Relaxed structures: Ga3AlPSb3

In Ga3AlPSb3, every P atom was replaced by N or As. Each began in the structure of Ga3AlPSb3, and the atoms and the lattice relaxed within its symmetry.

Ga3AlPSb3 (Cm), relaxed in sX-LDA (VASP):
{"group": "Cm", "cell": {"a": 13.833, "b": 4.177, "c": 7.231, "beta": 100.01}, "sites": [["Al", "2a", 0.4959, 0, 0.521], ["Ga", "2a", 0.2455, 0.5, 0.2497], ["Ga", "2a", 0.2648, 0, 0.7523], ["Ga", "2a", 0.4937, 0.5, 0.9784], ["P", "2a", 0.4386, 0, 0.8127], ["Sb", "2a", 0.1857, 0, 0.0529], ["Sb", "2a", 0.1889, 0.5, 0.571], ["Sb", "2a", 0.437, 0.5, 0.3121]]}

Ga3AlNSb3 (Cm), unstable to distortion according to a learned potential, relaxed in PBEsol (our DFT code):
{"group": "Cm", "cell": {"a": 13.358, "b": 4.068, "c": 6.981, "beta": 100.77}, "sites": [["Al", "2a", 0.0135, 0.5, 0.4354], ["Ga", "2a", 0.0196, 0, 0.0696], ["Ga", "2a", 0.2082, 0.5, 0.2395], ["Ga", "2a", 0.2599, 0, 0.7459], ["N", "2a", 0.0606, 0.5, 0.196], ["Sb", "2a", 0.0605, 0, 0.6897], ["Sb", "2a", 0.3102, 0, 0.4103], ["Sb", "2a", 0.3174, 0.5, 0.9637]]}

Ga3AlAsSb3 (Cm), relaxed in r2SCAN (our DFT code):
{"group": "Cm", "cell": {"a": 14.128, "b": 4.265, "c": 7.382, "beta": 100.02}, "sites": [["Al", "2a", 0.4971, 0, 0.5149], ["As", "2a", 0.4381, 0, 0.8136], ["Ga", "2a", 0.2467, 0.5, 0.2492], ["Ga", "2a", 0.2606, 0, 0.7521], ["Ga", "2a", 0.4954, 0.5, 0.9849], ["Sb", "2a", 0.1861, 0, 0.0558], ["Sb", "2a", 0.1894, 0.5, 0.5685], ["Sb", "2a", 0.4365, 0.5, 0.311]]}

Ga3AlAsSb3 (Cm), relaxed in PBEsol (our DFT code):
{"group": "Cm", "cell": {"a": 14.085, "b": 4.252, "c": 7.36, "beta": 100.02}, "sites": [["Al", "2a", 0.497, 0, 0.515], ["As", "2a", 0.4382, 0, 0.8143], ["Ga", "2a", 0.2466, 0.5, 0.2491], ["Ga", "2a", 0.2607, 0, 0.7521], ["Ga", "2a", 0.4955, 0.5, 0.9847], ["Sb", "2a", 0.186, 0, 0.0555], ["Sb", "2a", 0.1894, 0.5, 0.5686], ["Sb", "2a", 0.4365, 0.5, 0.3106]]}

Ga3AlAsSb3 (Cm), relaxed in sX-LDA (VASP):
{"group": "Cm", "cell": {"a": 13.952, "b": 4.211, "c": 7.287, "beta": 100.03}, "sites": [["Al", "2a", 0.4971, 0, 0.5149], ["As", "2a", 0.4384, 0, 0.8127], ["Ga", "2a", 0.2468, 0.5, 0.2496], ["Ga", "2a", 0.2605, 0, 0.7516], ["Ga", "2a", 0.4955, 0.5, 0.9849], ["Sb", "2a", 0.1862, 0, 0.0557], ["Sb", "2a", 0.1885, 0.5, 0.5683], ["Sb", "2a", 0.4371, 0.5, 0.3124]]}

Ga3AlAsSb3 (Cm), held on the lattice of Ga3AlPSb3, relaxed in r2SCAN (our DFT code):
{"group": "Cm", "cell": {"a": 13.988, "b": 4.227, "c": 7.314, "beta": 100.03}, "sites": [["Al", "2a", 0.497, 0, 0.5151], ["As", "2a", 0.4383, 0, 0.8141], ["Ga", "2a", 0.2465, 0.5, 0.249], ["Ga", "2a", 0.2608, 0, 0.7522], ["Ga", "2a", 0.4953, 0.5, 0.9847], ["Sb", "2a", 0.186, 0, 0.0556], ["Sb", "2a", 0.1894, 0.5, 0.5686], ["Sb", "2a", 0.4366, 0.5, 0.3108]]}

Ga3AlAsSb3 (Cm), held on the lattice of Ga3AlPSb3, relaxed in PBEsol (our DFT code):
{"group": "Cm", "cell": {"a": 13.94, "b": 4.213, "c": 7.289, "beta": 100.04}, "sites": [["Al", "2a", 0.4969, 0, 0.5151], ["As", "2a", 0.4385, 0, 0.8149], ["Ga", "2a", 0.2464, 0.5, 0.249], ["Ga", "2a", 0.2609, 0, 0.752], ["Ga", "2a", 0.4954, 0.5, 0.9845], ["Sb", "2a", 0.1859, 0, 0.0553], ["Sb", "2a", 0.1893, 0.5, 0.5688], ["Sb", "2a", 0.4366, 0.5, 0.3103]]}
